Relaxed structures: V6PbGe

In V6PbGe, every V atom was replaced by Mn or Nb. Each began in the structure of V6PbGe, and the atoms and the lattice relaxed within its symmetry.

Nb6PbGe (P-6m2), held on the lattice of V6PbGe, relaxed in PBEsol (GPAW):
{"group": "P-6m2", "cell": {"a": 5.503, "c": 4.413}, "sites": [["Ge", "1b", 0, 0, 0.5], ["Nb", "3j", 0.3299, 0.165, 0], ["Nb", "3k", 0.5074, 0.0148, 0.5], ["Pb", "1c", "1/3", "2/3", 0]]}
